Relaxed structures: Nb2MoSi2

In Nb2MoSi2, one Mo atom in 6 was replaced by Cr, Ta or W. All runs used one cell of 30 atoms, in which the atoms and the lattice relaxed.

Nb2MoSi2 (P4/mbm), relaxed in SOGGA (VASP):
{"group": "P4/mbm", "cell": {"a": 6.551, "c": 3.488}, "sites": [["Mo", "2b", 0, 0, 0.5], ["Nb", "4g", 0.1698, 0.6698, 0], ["Si", "4h", 0.1301, 0.3699, 0.5]]}

Cr substituting for Mo in Nb2MoSi2 (P4/mbm), 1 in 6, spin-polarized, relaxed in r2SCAN (our DFT code):
{"group": "P4/m", "cell": {"a": 6.578, "c": 10.596}, "sites": [["Cr", "1a", 0, 0, 0], ["Mo", "1c", 0.5, 0.5, 0], ["Mo", "2g", 0, 0, 0.3359], ["Mo", "2h", 0.5, 0.5, 0.3315], ["Nb", "4k", 0.1715, 0.6696, 0.5], ["Nb", "8l", 0.1717, 0.6693, 0.1662], ["Si", "4j", 0.1268, 0.3675, 0], ["Si", "8l", 0.1287, 0.3694, 0.333]]}

Cr substituting for Mo in Nb2MoSi2 (P4/mbm), 1 in 6, spin-polarized, relaxed in PBEsol (our DFT code):
{"group": "P4/m", "cell": {"a": 6.536, "c": 10.53}, "sites": [["Cr", "1a", 0, 0, 0], ["Mo", "1c", 0.5, 0.5, 0], ["Mo", "2g", 0, 0, 0.3342], ["Mo", "2h", 0.5, 0.5, 0.3321], ["Nb", "4k", 0.17, 0.6697, 0.5], ["Nb", "8l", 0.1702, 0.6702, 0.1657], ["Si", "4j", 0.1267, 0.3647, 0], ["Si", "8l", 0.1303, 0.3696, 0.3329]]}

Cr substituting for Mo in Nb2MoSi2 (P4/mbm), 1 in 6, spin-polarized, relaxed in SOGGA (VASP):
{"group": "P4/m", "cell": {"a": 6.524, "c": 10.485}, "sites": [["Cr", "1a", 0, 0, 0], ["Mo", "1c", 0.5, 0.5, 0], ["Mo", "2g", 0, 0, 0.334], ["Mo", "2h", 0.5, 0.5, 0.3323], ["Nb", "4k", 0.17, 0.6698, 0.5], ["Nb", "8l", 0.1703, 0.6702, 0.1658], ["Si", "4j", 0.1265, 0.365, 0], ["Si", "8l", 0.13, 0.3698, 0.3329]]}

Cr substituting for Mo in Nb2MoSi2 (P4/mbm), 1 in 6, spin-polarized, relaxed in HSE06 (our DFT code):
{"group": "P4/m", "cell": {"a": 6.557, "c": 10.568}, "sites": [["Cr", "1a", 0, 0, 0], ["Mo", "1c", 0.5, 0.5, 0], ["Mo", "2g", 0, 0, 0.3387], ["Mo", "2h", 0.5, 0.5, 0.3298], ["Nb", "4k", 0.1732, 0.6685, 0.5], ["Nb", "8l", 0.1722, 0.6687, 0.1667], ["Si", "4j", 0.1285, 0.369, 0], ["Si", "8l", 0.1277, 0.3677, 0.3331]]}

Ta substituting for Mo in Nb2MoSi2 (P4/mbm), 1 in 6, relaxed in r2SCAN (our DFT code):
{"group": "P4/m", "cell": {"a": 6.608, "c": 10.581}, "sites": [["Mo", "1c", 0.5, 0.5, 0], ["Mo", "2g", 0, 0, 0.3359], ["Mo", "2h", 0.5, 0.5, 0.3343], ["Nb", "4k", 0.1704, 0.6692, 0.5], ["Nb", "8l", 0.1692, 0.6714, 0.1664], ["Si", "4j", 0.1334, 0.3752, 0], ["Si", "8l", 0.1296, 0.3697, 0.3335], ["Ta", "1a", 0, 0, 0]]}

Ta substituting for Mo in Nb2MoSi2 (P4/mbm), 1 in 6, relaxed in PBEsol (our DFT code):
{"group": "P4/m", "cell": {"a": 6.583, "c": 10.495}, "sites": [["Mo", "1c", 0.5, 0.5, 0], ["Mo", "2g", 0, 0, 0.3362], ["Mo", "2h", 0.5, 0.5, 0.334], ["Nb", "4k", 0.1702, 0.669, 0.5], ["Nb", "8l", 0.169, 0.6713, 0.1665], ["Si", "4j", 0.1338, 0.3749, 0], ["Si", "8l", 0.1301, 0.3693, 0.3335], ["Ta", "1a", 0, 0, 0]]}

Ta substituting for Mo in Nb2MoSi2 (P4/mbm), 1 in 6, relaxed in SOGGA (VASP):
{"group": "P4/m", "cell": {"a": 6.572, "c": 10.45}, "sites": [["Mo", "1c", 0.5, 0.5, 0], ["Mo", "2g", 0, 0, 0.3363], ["Mo", "2h", 0.5, 0.5, 0.3338], ["Nb", "4k", 0.1703, 0.6691, 0.5], ["Nb", "8l", 0.169, 0.6713, 0.1665], ["Si", "4j", 0.1336, 0.3751, 0], ["Si", "8l", 0.1299, 0.3696, 0.3335], ["Ta", "1a", 0, 0, 0]]}

Ta substituting for Mo in Nb2MoSi2 (P4/mbm), 1 in 6, relaxed in HSE06 (our DFT code):
{"group": "P4/m", "cell": {"a": 6.578, "c": 10.555}, "sites": [["Mo", "1c", 0.5, 0.5, 0], ["Mo", "2g", 0, 0, 0.336], ["Mo", "2h", 0.5, 0.5, 0.3345], ["Nb", "4k", 0.1707, 0.6685, 0.5], ["Nb", "8l", 0.1689, 0.6711, 0.1665], ["Si", "4j", 0.1347, 0.3753, 0], ["Si", "8l", 0.1297, 0.3686, 0.3335], ["Ta", "1a", 0, 0, 0]]}

W substituting for Mo in Nb2MoSi2 (P4/mbm), 1 in 6, relaxed in r2SCAN (our DFT code):
{"group": "P4/m", "cell": {"a": 6.586, "c": 10.592}, "sites": [["Mo", "1c", 0.5, 0.5, 0], ["Mo", "2g", 0, 0, 0.334], ["Mo", "2h", 0.5, 0.5, 0.3332], ["Nb", "4k", 0.1696, 0.6697, 0.5], ["Nb", "8l", 0.1687, 0.6712, 0.1662], ["Si", "4j", 0.1311, 0.3715, 0], ["Si", "8l", 0.1303, 0.3702, 0.3334], ["W", "1a", 0, 0, 0]]}

W substituting for Mo in Nb2MoSi2 (P4/mbm), 1 in 6, relaxed in PBEsol (our DFT code):
{"group": "P4/m", "cell": {"a": 6.563, "c": 10.507}, "sites": [["Mo", "1c", 0.5, 0.5, 0], ["Mo", "2g", 0, 0, 0.3341], ["Mo", "2h", 0.5, 0.5, 0.3331], ["Nb", "4k", 0.1695, 0.6696, 0.5], ["Nb", "8l", 0.1687, 0.671, 0.1663], ["Si", "4j", 0.1316, 0.3712, 0], ["Si", "8l", 0.1307, 0.3698, 0.3334], ["W", "1a", 0, 0, 0]]}

W substituting for Mo in Nb2MoSi2 (P4/mbm), 1 in 6, relaxed in SOGGA (VASP):
{"group": "P4/m", "cell": {"a": 6.551, "c": 10.46}, "sites": [["Mo", "1c", 0.5, 0.5, 0], ["Mo", "2g", 0, 0, 0.3342], ["Mo", "2h", 0.5, 0.5, 0.3329], ["Nb", "4k", 0.1696, 0.6696, 0.5], ["Nb", "8l", 0.1687, 0.6711, 0.1663], ["Si", "4j", 0.1314, 0.3715, 0], ["Si", "8l", 0.1305, 0.37, 0.3334], ["W", "1a", 0, 0, 0]]}

W substituting for Mo in Nb2MoSi2 (P4/mbm), 1 in 6, relaxed in HSE06 (our DFT code):
{"group": "P4/m", "cell": {"a": 6.556, "c": 10.561}, "sites": [["Mo", "1c", 0.5, 0.5, 0], ["Mo", "2g", 0, 0, 0.334], ["Mo", "2h", 0.5, 0.5, 0.333], ["Nb", "4k", 0.1693, 0.6692, 0.5], ["Nb", "8l", 0.1683, 0.6711, 0.1663], ["Si", "4j", 0.1322, 0.3716, 0], ["Si", "8l", 0.1309, 0.3696, 0.3334], ["W", "1a", 0, 0, 0]]}
